Relaxed structures from a DFT study of Si on Se's site in CdSe (P63mc)

They can include metastable forms and reference structures, such as a clean host or a free molecule. Learned potentials proposed many of the starting structures, and made any amorphous part.

A periodic cell (Cd48Se47Si, charge +1, atomic moments summing to 0.5 μB), relaxed in r2SCAN+rVV10:
96
Lattice="0 0 14.0861 12.9489 7.476 0 0 14.9521 0" pbc="T T T"
Cd 6.461 6.24 0.033
Cd 2.149 13.678 0.036
Cd 10.743 13.705 0.042
Cd 8.663 17.479 0.05
Cd 2.071 6.028 0.061
Cd 10.803 6.258 0.101
Cd 8.654 9.972 0.051
Si 0.691 3.068 2.444
Se 1.687 5.247 2.648
Se 6.377 13.788 2.634
Se 4.517 17.327 2.604
Se 12.888 17.526 2.645
Se 6.345 6.244 2.68
Se 10.819 6.6 2.733
Se 4.374 9.988 2.656
Se 8.648 9.993 2.697
Se 2.087 13.697 2.682
Se 10.603 13.809 2.691
Se 8.74 17.637 2.694
Cd 4.25 4.819 3.494
Cd 8.655 5.222 3.533
Cd 11.061 9.215 3.529
Cd 8.448 12.492 3.516
Cd 2.305 16.186 3.469
Cd 6.51 8.706 3.61
Cd 4.281 12.502 3.553
Cd 6.702 16.238 3.582
Cd 10.786 16.259 3.646
Cd 12.802 20.031 3.563
Cd 2.137 9.286 3.731
Cd 12.086 12.043 3.905
Se 2.13 1.285 6.122
Se 4.308 4.991 6.131
Se 8.621 5.048 6.175
Se 2.148 8.715 6.243
Se 6.481 8.749 6.239
Se 10.828 8.757 6.153
Se 4.284 12.454 6.191
Se 8.595 12.462 6.17
Se 6.51 16.2 6.209
Se 12.918 19.922 6.202
Se 10.797 16.239 6.267
Se 12.817 12.473 6.37
Cd 2.14 6.171 7.006
Cd 2.125 13.743 7.008
Cd 4.318 17.442 7.008
Cd 6.449 6.244 7.082
Cd 10.782 6.268 7.073
Cd 4.321 9.979 7.127
Cd 8.673 9.981 7.079
Cd 6.446 13.698 7.077
Cd 8.63 17.519 7.08
Cd 12.942 9.949 7.165
Cd 0.005 9.985 7.178
Cd 10.651 13.772 7.174
Se 2.148 6.234 9.664
Se 6.444 6.225 9.725
Se 10.777 6.267 9.721
Se 8.653 9.961 9.725
Se 2.138 13.679 9.657
Se 6.444 13.707 9.716
Se 4.345 17.454 9.656
Se 8.656 17.501 9.721
Se 0.033 2.461 9.779
Se 4.295 9.946 9.766
Se 0.034 9.967 9.81
Se 10.722 13.735 9.79
Cd 12.924 12.473 10.486
Cd 2.231 16.154 10.527
Cd 6.507 16.219 10.541
Cd 4.278 4.973 10.588
Cd 8.62 5.032 10.624
Cd 6.487 8.72 10.586
Cd 8.575 12.442 10.62
Cd 4.286 12.459 10.582
Cd 10.781 16.234 10.628
Cd 12.925 19.97 10.601
Cd 2.168 8.669 10.694
Cd 10.802 8.737 10.655
Se 12.842 12.451 13.14
Se 4.309 4.97 13.24
Se 6.509 8.722 13.239
Se 4.287 12.424 13.23
Se 2.262 16.135 13.168
Se 6.559 16.194 13.188
Se 8.65 5.028 13.275
Se 10.854 8.754 13.308
Se 8.595 12.45 13.258
Se 10.801 16.199 13.273
Se 12.928 19.938 13.252
Se 2.171 8.574 13.363
Cd 0.14 2.484 13.997
Cd 4.324 9.93 14.074
Cd 0.036 9.956 14.06
Cd 6.433 13.712 14.072
Cd 4.398 17.412 14.051

A periodic cell (Cd48Se47Si, charge +3, atomic moments summing to 0.5 μB), relaxed in r2SCAN+rVV10:
96
Lattice="0 0 14.0861 12.9489 7.476 0 0 14.9521 0" pbc="T T T"
Si 1.861 3.282 2.185
Se 4.141 2.58 2.427
Se 2.079 5.62 2.536
Se 6.523 6.304 2.602
Se 4.326 9.956 2.58
Se 8.607 10.019 2.601
Se 2.069 13.716 2.612
Se 6.391 13.667 2.588
Se 10.626 13.748 2.564
Se 12.859 17.388 2.599
Se 8.512 17.502 2.586
Se 10.813 21.121 2.588
Cd 8.633 5.002 3.544
Cd 4.231 12.452 3.498
Cd 10.636 16.243 3.504
Cd 4.554 4.999 3.631
Cd 6.466 8.772 3.567
Cd 8.533 12.472 3.587
Cd 6.592 16.048 3.567
Cd 12.924 19.864 3.563
Cd 10.292 8.422 3.688
Cd 2.134 9.142 3.66
Cd 12.709 13.023 3.823
Cd 2.124 16.034 3.76
Se 4.298 12.415 6.125
Se 10.78 16.172 6.129
Se 4.341 4.97 6.205
Se 2.155 8.668 6.194
Se 6.499 8.719 6.187
Se 10.777 8.697 6.196
Se 8.613 12.431 6.197
Se 6.46 16.182 6.152
Se 8.65 19.939 6.166
Se 12.922 19.895 6.18
Se 12.906 12.451 6.293
Se 2.171 16.151 6.312
Cd 6.437 13.672 7.026
Cd 8.639 17.441 7.011
Cd 2.176 6.181 7.094
Cd 6.512 6.234 7.071
Cd 4.333 9.945 7.059
Cd 12.928 9.917 7.072
Cd 8.632 9.96 7.132
Cd 2.151 13.589 7.073
Cd 10.704 13.733 7.121
Cd 4.356 17.445 7.093
Cd 12.923 17.406 7.059
Cd 10.794 21.157 7.114
Se 8.658 17.463 9.641
Se 0.009 2.495 9.689
Se 2.182 6.237 9.711
Se 6.504 6.239 9.691
Se 10.817 6.272 9.74
Se 0.024 9.948 9.686
Se 8.716 9.934 9.75
Se 4.345 9.953 9.689
Se 2.163 13.656 9.685
Se 6.472 13.688 9.653
Se 10.769 13.718 9.729
Se 4.369 17.441 9.709
Cd 2.18 16.169 10.418
Cd 0.002 4.996 10.493
Cd 4.356 4.993 10.527
Cd 6.515 8.731 10.54
Cd 4.332 12.444 10.544
Cd 8.609 12.442 10.535
Cd 6.543 16.171 10.509
Cd 10.795 16.223 10.538
Cd 8.659 19.939 10.531
Cd 12.947 19.909 10.549
Cd 2.184 8.737 10.576
Cd 10.868 8.729 10.713
Se 2.283 16.1 13.068
Se 4.357 5.001 13.183
Se 8.684 5.04 13.175
Se 2.219 8.743 13.231
Se 6.582 8.726 13.186
Se 4.342 12.447 13.186
Se 8.636 12.438 13.181
Se 0.015 12.457 13.192
Se 12.915 12.5 13.15
Se 6.62 16.164 13.155
Se 10.827 16.23 13.182
Se 11.039 8.831 13.373
Cd 4.438 17.404 13.76
Cd 2.152 6.231 13.885
Cd 6.514 6.243 14.028
Cd 10.837 6.288 14.01
Cd 0.037 9.976 14.024
Cd 4.423 9.959 14.001
Cd 8.749 9.956 14.028
Cd 2.18 13.659 14.033
Cd 6.492 13.686 14.022
Cd 10.751 13.742 13.978
Cd 8.704 17.514 14.023
Cd 0.35 2.596 14.058

A periodic cell (Cd48Se47Si, charge +2), relaxed in r2SCAN+rVV10:
96
Lattice="0 0 14.0861 12.9489 7.476 0 0 14.9521 0" pbc="T T T"
Cd 2.203 6.256 0.026
Cd 4.292 9.994 0.018
Cd 8.533 9.981 0.049
Cd 6.489 13.711 0.025
Cd 8.524 17.434 0.001
Cd 10.734 21.002 0.047
Se 1.843 1.312 0.132
Cd 4.293 2.529 0.273
Si 0.938 1.045 2.341
Se 6.543 6.396 2.594
Se 0.145 9.839 2.606
Se 8.978 9.886 2.635
Se 10.803 13.665 2.614
Se 8.743 17.414 2.632
Se 2.276 6.173 2.675
Se 4.435 10.102 2.659
Se 6.544 13.638 2.665
Se 1.888 13.775 2.661
Se 10.69 20.954 2.655
Se 4.761 17.591 2.849
Cd 11.322 8.555 2.989
Cd 2.368 8.711 3.505
Cd 6.673 8.869 3.497
Cd 4.278 12.619 3.53
Cd 10.887 16.184 3.486
Cd 8.479 4.913 3.569
Cd 4.524 5.138 3.642
Cd 8.694 12.345 3.55
Cd 6.757 16.058 3.65
Cd 12.818 19.732 3.551
Cd 0.042 5.494 3.767
Cd 2.543 1.946 4.017
Se 10.953 8.736 5.817
Se 2.235 8.722 6.143
Se 6.555 8.761 6.131
Se 10.871 16.188 6.13
Se 0.031 12.431 6.171
Se 8.687 12.445 6.174
Se 4.345 12.494 6.153
Se 8.63 19.922 6.189
Se 0.061 4.947 6.284
Se 4.378 5.012 6.256
Se 6.585 16.156 6.265
Se 2.288 1.334 6.544
Cd 10.809 6.311 6.837
Cd 8.819 9.9 6.881
Cd 0.069 9.939 7.041
Cd 4.388 9.988 7.005
Cd 2.179 13.665 7.033
Cd 2.226 6.271 7.089
Cd 6.533 6.3 7.077
Cd 12.873 9.894 7.148
Cd 6.528 13.656 7.087
Cd 10.813 13.726 7.052
Cd 8.749 17.436 7.072
Cd 4.566 17.523 7.218
Se 8.653 9.971 9.546
Se 10.763 21.151 9.509
Se 2.204 6.266 9.719
Se 6.484 6.285 9.714
Se 0.022 9.93 9.677
Se 4.327 10.002 9.652
Se 2.15 13.671 9.712
Se 6.49 13.685 9.723
Se 10.762 13.742 9.685
Se 8.637 17.439 9.708
Cd 2.168 1.287 9.907
Se 12.844 10.004 9.852
Se 4.409 17.495 9.856
Cd 12.873 19.915 10.443
Cd 8.636 4.992 10.514
Cd 0.004 5.129 10.529
Cd 10.64 8.59 10.525
Cd 6.502 8.795 10.526
Cd 8.654 12.409 10.535
Cd 4.353 5.068 10.642
Cd 2.203 8.763 10.588
Cd 4.339 12.457 10.591
Cd 6.55 16.142 10.642
Cd 10.798 16.227 10.584
Se 12.864 19.873 13.097
Se 8.561 4.947 13.155
Se 10.586 8.557 13.172
Se 2.152 8.728 13.228
Se 6.421 8.75 13.176
Se 8.604 12.434 13.184
Se 4.293 12.502 13.237
Se 12.938 12.572 13.198
Se 10.713 16.216 13.22
Se 4.296 4.932 13.276
Cd 12.659 10.032 13.316
Se 6.339 16.193 13.277
Cd 6.457 6.254 14.04
Cd 10.719 13.731 14.043
Cd 2.047 13.501 14.072
Cd 12.902 17.408 14.058

A periodic cell (Cd24Se23Si, charge +2), relaxed in r2SCAN+rVV10:
48
Lattice="8.6326 0 -7.0431 -4.3163 7.476 -7.0431 4.3163 7.476 7.0431" pbc="T T T"
Cd 4.345 4.995 -10.55
Cd 1.817 8.494 -10.459
Cd 6.517 8.803 -10.378
Se 4.275 4.948 -7.926
Se 2.218 8.714 -7.934
Se 6.515 8.725 -7.787
Cd 2.143 6.207 -7.053
Cd 6.44 6.189 -7.121
Cd 6.502 13.64 -7.064
Cd 8.41 2.658 -6.966
Cd -2.211 6.334 -7.048
Cd 0.053 9.911 -6.993
Cd 4.352 9.935 -6.998
Si 9.563 3.036 -4.728
Se 6.346 6.298 -4.464
Se 4.297 2.501 -4.418
Se 2.26 6.195 -4.423
Se -2.249 6.366 -4.412
Se 0.193 9.762 -4.369
Se 4.308 10.043 -4.372
Se 8.622 9.959 -4.39
Se 6.481 13.647 -4.433
Cd -0.032 5.112 -3.798
Cd 6.427 8.784 -3.518
Cd 0.14 12.209 -3.482
Cd 4.248 12.515 -3.5
Cd 2.13 1.332 -3.373
Cd 4.328 4.932 -3.41
Cd 2.328 8.605 -3.4
Cd 10.866 9.281 -3.346
Cd 8.391 5.564 -3.18
Se -0.159 4.985 -1.158
Se 6.45 8.696 -0.896
Se 0.009 12.445 -0.881
Se 4.251 12.515 -0.857
Se 4.313 4.94 -0.791
Se 2.175 8.625 -0.762
Se 10.753 8.676 -0.837
Se 2.072 1.39 -0.743
Se 8.554 5.007 -0.711
Cd 2 6.073 -0.229
Cd 4.313 9.992 -0.092
Cd 0.068 9.976 0.013
Cd 8.571 9.95 -0.022
Cd 6.37 6.288 0.136
Se 1.945 5.121 2.393
Se 4.391 10.017 2.557
Se 6.383 6.321 2.755

A periodic cell (Cd24Se23Si, charge +2), relaxed in r2SCAN+rVV10:
48
Lattice="8.6326 0 -7.0431 -4.3163 7.476 -7.0431 4.3163 7.476 7.0431" pbc="T T T"
Cd 4.362 4.918 -10.47
Cd 1.718 8.493 -10.437
Se 6.472 8.788 -8.113
Se 4.291 4.968 -7.85
Se 2.257 8.661 -7.93
Cd 7.709 2.584 -7.204
Cd 6.427 6.348 -7.156
Cd 4.395 9.943 -7.074
Cd 2.137 6.193 -6.959
Cd 0.335 10.051 -6.848
Se 6.457 6.261 -4.49
Se 4.366 10.005 -4.453
Se 8.56 10.002 -4.505
Se 6.58 13.701 -4.428
Se 4.243 2.576 -4.346
Se -2.154 6.215 -4.307
Se 2.205 6.25 -4.333
Se 0.299 10.055 -4.257
Cd -1.971 8.833 -3.675
Cd 0.043 5.038 -3.498
Cd 6.472 8.751 -3.53
Cd 4.392 12.455 -3.534
Cd 2.078 1.355 -3.354
Cd 4.373 5.06 -3.427
Cd 2.363 8.693 -3.377
Cd 0.14 12.536 -3.44
Cd 8.624 5.53 -3.32
Se 10.236 8.553 -1.141
Se -0.099 4.973 -0.868
Se 6.285 8.684 -0.902
Se 4.343 12.423 -0.88
Se 4.309 4.967 -0.809
Se 8.501 4.961 -0.815
Se 2.093 8.673 -0.767
Se -0.034 12.573 -0.831
Se 2.34 1.284 -0.554
Cd -0.057 10.042 -0.103
Cd 2.099 6.145 -0.018
Cd 10.693 6.219 -0.009
Cd 8.339 9.974 0.045
Cd 6.392 6.285 0.142
Cd 4.222 9.957 0.08
Cd 2.211 13.525 0.121
Si 1.01 1.85 1.232
Se 2.233 6.12 2.621
Se 4.283 10.003 2.735
Se 6.58 6.372 2.776
Cd 2.074 8.697 3.267

A periodic cell (Cd48Se47Si, charge +4), relaxed in r2SCAN+rVV10:
96
Lattice="0 0 14.0861 12.9489 7.476 0 0 14.9521 0" pbc="T T T"
Cd 0.001 10.134 0.076
Si 12.932 22.001 1.24
Se 1.944 13.678 2.467
Se 10.963 21.148 2.462
Se 4.312 2.533 2.584
Se 2.225 6.222 2.586
Se 6.521 6.252 2.61
Se 4.274 9.925 2.583
Se 8.615 10.024 2.588
Se 6.446 13.722 2.599
Se 10.757 13.658 2.589
Se 8.677 17.37 2.585
Se -0.001 9.887 2.687
Cd 6.453 8.754 3.488
Cd 4.445 12.33 3.512
Cd 6.479 16.221 3.473
Cd 8.494 19.771 3.523
Cd 4.365 5.011 3.56
Cd 2.188 8.674 3.579
Cd 8.596 12.493 3.576
Cd 10.772 16.118 3.571
Cd 0.025 5.552 3.722
Cd 10.256 8.409 3.718
Cd 2.656 15.889 3.721
Cd 12.923 19.679 3.805
Se 8.691 5.017 6.117
Se 6.475 8.748 6.106
Se 4.286 12.512 6.109
Se 6.472 16.231 6.097
Se 0.028 5.018 6.226
Se 4.313 5.024 6.164
Se 10.776 8.719 6.206
Se 2.133 8.753 6.197
Se 8.67 12.51 6.177
Se 2.173 16.201 6.215
Se 10.831 16.212 6.191
Se 12.947 19.979 6.344
Cd 4.372 2.545 7.032
Cd 6.498 6.25 6.965
Cd 4.325 10.001 6.982
Cd 8.581 10.022 7.016
Cd 12.944 10 7.024
Cd 6.487 13.743 6.969
Cd 8.637 17.448 6.974
Cd 2.203 6.286 7.113
Cd 10.809 13.747 7.124
Cd 10.764 6.251 7.189
Cd 0.001 9.97 7.168
Cd 2.194 13.72 7.162
Se 6.454 6.267 9.601
Se 4.302 9.937 9.617
Se 8.575 10.053 9.642
Se 6.467 13.747 9.602
Se 8.639 17.403 9.614
Se 4.354 2.572 9.653
Se 2.101 6.255 9.741
Se 12.933 9.969 9.659
Se 10.847 13.72 9.748
Se 10.698 6.262 9.816
Se 2.215 13.725 9.799
Se 12.94 17.55 9.809
Cd 2.203 1.331 10.431
Cd 8.499 4.909 10.465
Cd 4.308 5.061 10.521
Cd 6.469 8.732 10.499
Cd 10.711 8.82 10.464
Cd 4.411 12.395 10.473
Cd 8.618 12.544 10.499
Cd 6.467 16.211 10.504
Cd 12.928 20.069 10.501
Cd 2.151 8.755 10.55
Cd 10.784 16.22 10.555
Cd 0.007 4.947 10.661
Se 6.496 8.681 13.147
Se 10.592 8.783 13.135
Se 4.528 12.239 13.128
Se 2.34 16.225 13.107
Se 8.41 19.728 13.123
Se 4.247 5.068 13.167
Se 2.035 8.755 13.2
Se 8.693 12.563 13.15
Se 6.457 16.169 13.15
Se 10.916 16.226 13.203
Se -0.001 4.739 13.334
Se 12.931 20.281 13.514
Cd 10.331 6.288 13.738
Cd 2.583 13.726 13.708
Cd 0.005 2.139 13.861
Cd 4.435 2.619 14.023
Cd 2.052 6.247 14.015
Cd 4.289 9.753 14.036
Cd 8.486 10.132 14.029
Cd 6.523 13.711 14.045
Cd 10.892 13.72 14.024
Cd 8.672 17.252 14.031
Cd 6.413 6.226 14.06

A periodic cell (Cd48Se47Si, charge +4), relaxed in r2SCAN+rVV10:
96
Lattice="0 0 14.0861 12.9489 7.476 0 0 14.9521 0" pbc="T T T"
Cd 12.842 17.604 0.008
Cd 6.414 6.223 0.058
Si 2.21 4.199 0.904
Se 2.211 6.196 2.398
Se 4.292 2.584 2.57
Se 4.361 9.99 2.559
Se 8.607 10.056 2.588
Se 2.103 13.682 2.564
Se 10.754 13.682 2.603
Se 6.451 13.773 2.608
Se 12.905 17.42 2.621
Se 8.625 17.475 2.589
Se 10.803 21.178 2.58
Se 6.49 6.261 2.666
Cd 4.305 12.47 3.441
Cd 6.484 8.765 3.518
Cd 2.193 8.934 3.503
Cd 6.504 16.249 3.513
Cd 10.717 16.193 3.492
Cd 8.65 19.933 3.505
Cd 12.923 19.907 3.529
Cd 4.4 5.05 3.64
Cd 8.565 12.52 3.57
Cd 10.276 8.464 3.727
Cd 2.644 15.899 3.732
Cd 0.011 5.628 3.77
Se 8.598 5.006 6.131
Se 2.157 8.689 6.1
Se 6.471 8.698 6.139
Se 4.294 12.498 6.072
Se 6.461 16.228 6.13
Se 10.79 16.174 6.112
Se 12.931 19.97 6.132
Se 2.156 1.258 6.231
Se 0.032 5.007 6.249
Se 4.277 4.992 6.226
Se 10.774 8.751 6.23
Se 8.64 12.485 6.175
Cd 4.325 10.008 6.914
Cd 12.938 17.462 6.919
Cd 8.564 10.004 7.048
Cd 2.149 13.672 7.044
Cd 6.452 13.718 6.972
Cd 8.655 17.461 6.971
Cd 10.758 21.16 7.015
Cd 6.46 6.225 7.079
Cd 12.936 9.964 7.108
Cd 10.775 13.729 7.087
Cd 4.346 17.451 7.089
Cd 2.182 6.268 7.177
Se 10.753 6.226 9.646
Se 4.362 10.023 9.559
Se 6.452 13.741 9.606
Se 8.655 17.475 9.609
Se 12.886 17.489 9.557
Se 4.324 2.516 9.726
Se 6.41 6.207 9.73
Se 8.576 10.006 9.67
Se 2.134 13.655 9.666
Se 10.774 13.708 9.724
Se 2.148 6.336 9.817
Se 12.946 9.97 9.78
Cd 2.148 8.934 10.38
Cd 6.529 16.215 10.449
Cd 8.607 4.984 10.519
Cd 6.439 8.723 10.5
Cd 10.685 8.695 10.455
Cd 4.337 12.472 10.503
Cd 8.565 12.497 10.508
Cd 12.939 12.511 10.529
Cd 2.21 16.122 10.473
Cd 10.784 16.226 10.493
Cd 12.897 19.931 10.513
Cd 4.254 4.979 10.566
Se 2.158 9.235 13.028
Se 10.667 8.735 13.133
Se 4.372 12.591 13.143
Se 6.674 16.179 13.095
Se 10.851 16.197 13.142
Se 8.523 4.998 13.169
Se 6.429 8.662 13.152
Cd 12.932 9.866 13.2
Se 8.665 12.454 13.156
Se 2.255 16.158 13.155
Se 12.854 20.044 13.154
Se 0.122 5.037 13.315
Se 4.054 4.932 13.43
Cd 2.1 6.829 13.65
Cd 10.667 6.256 14.023
Cd 8.524 9.989 14.034
Cd 4.453 10.131 14.016
Cd 2.13 13.642 14.004
Cd 10.748 13.747 14.049
Cd 4.531 17.173 14.019
Cd 6.559 13.733 14.065
Cd 8.751 17.487 14.058

A periodic cell (Cd24Se23Si, charge +4), relaxed in r2SCAN+rVV10:
48
Lattice="8.6326 0 -7.0431 -4.3163 7.476 -7.0431 4.3163 7.476 7.0431" pbc="T T T"
Cd 4.371 5.176 -10.501
Se 2.227 8.682 -7.989
Se 4.307 5.039 -7.905
Se 6.498 8.69 -7.438
Cd 4.274 10.026 -7.071
Cd 2.165 6.231 -7
Cd 6.47 13.707 -7.013
Cd 6.391 6.098 -6.804
Cd 8.685 10.045 -6.783
Si -2.564 8.951 -5.365
Se -2.185 6.541 -4.606
Se -0.289 9.83 -4.525
Se 4.219 2.633 -4.425
Se 2.167 6.306 -4.389
Se 4.205 10.031 -4.439
Se 6.48 13.691 -4.404
Se 6.349 6.306 -4.229
Se 8.577 10.129 -4.2
Cd 0 5.082 -3.717
Cd 5.96 1.04 -3.455
Cd 10.624 8.683 -3.474
Cd 2.136 8.772 -3.532
Cd 6.355 8.863 -3.469
Cd 4.331 12.451 -3.488
Cd 4.231 5.05 -3.336
Cd 8.579 5.538 -3.268
Cd -1.345 8.206 -2.69
Cd -0.082 2.586 -0.953
Se -0.126 5.151 -1.034
Se 2.038 8.791 -0.905
Se -0.128 12.379 -0.936
Se 8.586 5.033 -0.766
Se 6.399 8.727 -0.816
Se 10.706 8.705 -0.82
Se 4.386 12.401 -0.847
Se 2.209 1.231 -0.737
Se 4.24 5.08 -0.73
Cd 2.116 13.489 -0.4
Cd 4.511 2.591 -0.216
Cd 2.019 6.306 -0.061
Cd 8.544 10.026 -0.069
Cd 4.226 9.913 0.043
Cd 6.438 6.276 0.119
Se 2.092 6.244 2.572
Se 4.158 10.007 2.741
Se 6.396 6.16 2.775
Cd 6.391 8.725 3.129
Cd 4.155 4.927 3.474

A periodic cell (Cd24Se23Si, charge +1, atomic moments summing to 0.5 μB), relaxed in r2SCAN+rVV10:
48
Lattice="8.6326 0 -7.0431 -4.3163 7.476 -7.0431 4.3163 7.476 7.0431" pbc="T T T"
Cd 4.332 4.985 -10.571
Cd 2.05 8.737 -10.453
Se 6.474 8.728 -7.996
Se 4.324 4.996 -7.929
Se 2.209 8.753 -7.866
Cd 6.48 6.248 -7.057
Cd 2.174 6.221 -7.034
Cd 4.387 10.021 -7.018
Se 4.346 2.554 -4.42
Si 8.693 2.565 -4.418
Se -2.106 6.148 -4.412
Se 2.119 6.245 -4.389
Se 6.436 6.328 -4.415
Se -0.042 9.981 -4.413
Se 4.284 10.029 -4.386
Se 8.618 9.978 -4.424
Se 6.527 13.802 -4.417
Cd -2.211 8.641 -3.632
Cd 0.03 4.909 -3.469
Cd 8.453 4.924 -3.48
Cd 4.309 5.065 -3.529
Cd 2.127 8.739 -3.511
Cd 6.447 8.797 -3.497
Cd 4.334 12.523 -3.539
Se 2.221 1.225 -0.92
Se 4.299 5.011 -0.884
Se 2.148 8.711 -0.871
Se 6.48 8.739 -0.864
Se 10.811 8.741 -0.913
Se 0.009 12.478 -0.878
Se 4.346 12.472 -0.903
Se -0.004 4.914 -0.819
Se 8.62 5.032 -0.841
Cd 0.056 2.376 0.038
Cd 4.327 2.529 -0.015
Cd 2.13 6.222 0.025
Cd 6.442 6.247 0.008
Cd 10.8 6.259 -0.035
Cd -0.013 9.979 -0.032
Cd 4.308 9.983 -0.032
Cd 8.648 9.977 -0.037
Cd 2.187 13.694 -0.015
Se 6.461 6.237 2.645
Se 4.319 9.92 2.617
Se 2.07 6.151 2.671
Cd 4.291 4.997 3.524
Cd 2.132 8.687 3.47
Cd 6.492 8.726 3.484

A periodic cell (Cd24Se23Si, charge +1, atomic moments summing to 0.5 μB), relaxed in r2SCAN+rVV10:
48
Lattice="8.6326 0 -7.0431 -4.3163 7.476 -7.0431 4.3163 7.476 7.0431" pbc="T T T"
Se 6.477 8.753 -8.012
Se 4.326 5.004 -7.942
Se 2.207 8.763 -7.802
Cd 4.364 2.522 -7.062
Cd 6.468 6.272 -7.075
Cd 2.182 6.223 -7.018
Cd 4.393 10.037 -6.996
Si 8.674 2.463 -4.398
Se 4.358 2.565 -4.405
Se -2.102 6.098 -4.421
Se 2.125 6.262 -4.378
Se 6.422 6.337 -4.426
Se -0.054 9.981 -4.381
Se 4.306 10.04 -4.366
Se 8.631 9.973 -4.406
Se 6.519 13.878 -4.388
Cd -2.187 8.576 -3.643
Cd 0.056 4.893 -3.479
Cd 8.413 4.886 -3.546
Cd 4.302 5.069 -3.512
Cd 10.774 8.685 -3.523
Cd 2.139 8.758 -3.499
Cd 6.463 8.797 -3.472
Cd 4.361 12.539 -3.521
Cd 8.61 12.474 -3.549
Cd 6.451 1.403 -3.35
Se 2.269 1.221 -0.929
Se 4.315 5.027 -0.869
Se 8.654 5.03 -0.887
Se 2.167 8.736 -0.86
Se 10.872 8.783 -0.857
Se 0.001 12.485 -0.858
Se 4.359 12.469 -0.886
Se 0.014 4.976 -0.83
Se 6.515 8.738 -0.842
Cd 0.156 2.459 0.006
Cd 4.335 2.553 0.022
Cd 6.486 6.233 0.007
Cd 2.155 6.255 0.049
Cd 10.802 6.286 0
Cd -0.001 9.985 -0.017
Cd 4.337 9.984 -0.007
Cd 2.19 13.693 -0.022
Se 4.336 9.897 2.641
Se 2.059 6.153 2.693
Se 6.468 6.213 2.65
Cd 4.281 5.001 3.542
Cd 6.529 8.707 3.471

A periodic cell (Cd48Se47Si, charge +3, atomic moments summing to 0.5 μB), relaxed in r2SCAN+rVV10:
96
Lattice="0 0 14.0861 12.9489 7.476 0 0 14.9521 0" pbc="T T T"
Cd 6.502 6.149 0.017
Cd 10.768 13.705 0.037
Cd 6.442 13.794 0.021
Cd 10.806 21.138 0.113
Si 10.889 10.061 1.712
Se 8.608 10.049 2.439
Se 4.321 2.523 2.613
Se 2.197 6.212 2.597
Se 6.516 6.165 2.649
Se 0.064 9.914 2.631
Se 4.397 9.958 2.591
Se 2.093 13.664 2.641
Se 6.428 13.722 2.645
Se 8.657 17.439 2.603
Se 10.735 13.717 2.669
Se 10.822 21.056 2.741
Cd 2.258 8.72 3.499
Cd 4.284 12.424 3.486
Cd 6.509 16.224 3.467
Cd 10.811 16.257 3.506
Cd 4.329 4.996 3.558
Cd 6.416 8.595 3.551
Cd 0.019 12.33 3.633
Cd 8.558 12.501 3.557
Cd 8.634 19.861 3.604
Cd 0.006 5.488 3.727
Cd 2.633 15.917 3.749
Cd 10.996 8.483 3.771
Se 2.16 8.724 6.129
Se 4.318 12.466 6.118
Se 6.498 16.21 6.109
Se 10.803 16.218 6.138
Se 0.02 4.953 6.248
Se 4.311 4.99 6.17
Se 6.504 8.729 6.157
Se 0.007 12.46 6.243
Se 8.627 12.456 6.17
Se 8.654 19.929 6.22
Se 2.156 1.251 6.265
Se 10.822 8.727 6.321
Cd 6.478 6.223 7.013
Cd 4.313 9.981 6.989
Cd 6.458 13.732 6.993
Cd 10.778 13.74 6.991
Cd 4.385 17.455 7.026
Cd 2.189 6.266 7.068
Cd 0.007 9.951 7.059
Cd 8.607 10.001 7.093
Cd 2.191 13.667 7.079
Cd 8.64 17.426 7.06
Cd 10.794 21.139 7.139
Cd 0.025 2.492 7.224
Se 6.49 6.189 9.648
Se 4.32 9.993 9.628
Se 10.77 13.74 9.626
Se 6.43 13.757 9.629
Se 4.352 2.515 9.662
Se 2.214 6.272 9.689
Se 2.169 13.654 9.702
Se 8.652 17.444 9.692
Se 12.947 17.428 9.691
Se 8.571 10.023 9.753
Se 10.803 21.184 9.789
Se 0.067 2.536 9.905
Cd 10.747 8.762 10.297
Cd 0.005 5.172 10.52
Cd 6.404 8.658 10.478
Cd 8.591 12.579 10.492
Cd 2.316 16.111 10.54
Cd 4.335 4.98 10.561
Cd 2.188 8.768 10.55
Cd 0.026 12.415 10.573
Cd 4.35 12.446 10.567
Cd 6.491 16.22 10.564
Cd 10.793 16.201 10.575
Cd 8.615 19.914 10.579
Cd 0.088 2.539 13.144
Se 6.322 8.597 13.122
Se 8.595 12.605 13.138
Se 4.314 4.994 13.199
Se 8.68 5.011 13.216
Se 0.001 5.098 13.18
Se 2.102 8.765 13.184
Se 4.35 12.462 13.206
Se 2.224 16.101 13.203
Se 10.774 16.175 13.212
Se 6.466 16.253 13.199
Se 12.917 19.951 13.216
Se 10.701 8.865 13.679
Cd 8.214 10.159 13.814
Cd 4.31 2.523 14.046
Cd 2.201 6.293 14.03
Cd 4.263 9.971 14.032
Cd 2.16 13.596 14.082
Cd 8.643 17.461 14.053
Cd 12.89 17.458 14.077
